Computed properties of Ti3S5Se (P3m1)

Ti3S5Se was derived from Sn3S5Se (P3m1; itself made from SnS2 by substitution) by replacing Sn by Ti.

Structure relaxed by PBE+D3(BJ) in a DFT program. Also run on that structure: r2SCAN+D3(BJ)-ATM+SOC.

Computing times, on virtual CPUs of a shared Intel Xeon (Granite Rapids) server
Method | k-points | One run
PBE+D3(BJ) | 10×10×2 | 43 s on 1 CPU
r2SCAN+D3(BJ)-ATM+SOC | 10×10×2 | 9.9 min on 1 CPU
HSE06 | 6×6×1 | 3.1 min on 1 CPU
One run is the wall time to compute the 9-atom cell from scratch, at fixed geometry with those k-points, plus any analysis of its bands, orbitals and charges, which differs between methods.

The density of states is a broadened average over interpolated bands, and can be 20% or more from the value at the Fermi level itself. The formation energy's elemental references include the S8 molecule.

The crystal is trigonal (P3m1). Its primitive cell in fractional coordinates:
a, b, c = 3.379, 3.379, 16.761 Å; α, β, γ = 90°, 90°, 120°
S 0.6667 0.3333 0.0902
S 0 0 0.2496
S 0.6667 0.3333 0.4192
S 0 0 0.5779
S 0.6667 0.3333 0.7476
Se 0 0 0.9105
Ti 0.3333 0.6667 0.0081
Ti 0.3333 0.6667 0.3345
Ti 0.3333 0.6667 0.6626

Property | PBE+D3(BJ) | r2SCAN+D3(BJ)-ATM+SOC
Formation energy (eV/atom) | −1.381 | n/a
Volume per atom (Å³) | 18.41 | n/a
Bulk modulus (GPa) | 45 | n/a
Density of states at E_F (states/eV per atom) | 0.21 | 0.14
Shear modulus (GPa) | 34 | n/a
Highest phonon at Γ (cm⁻¹) | 395 | n/a

It has no band gap in PBE+D3(BJ), and the states at the Fermi level are mainly Ti d and S p.

At 0 K, PBE+D3(BJ) finds no imaginary vibration at the zone centre.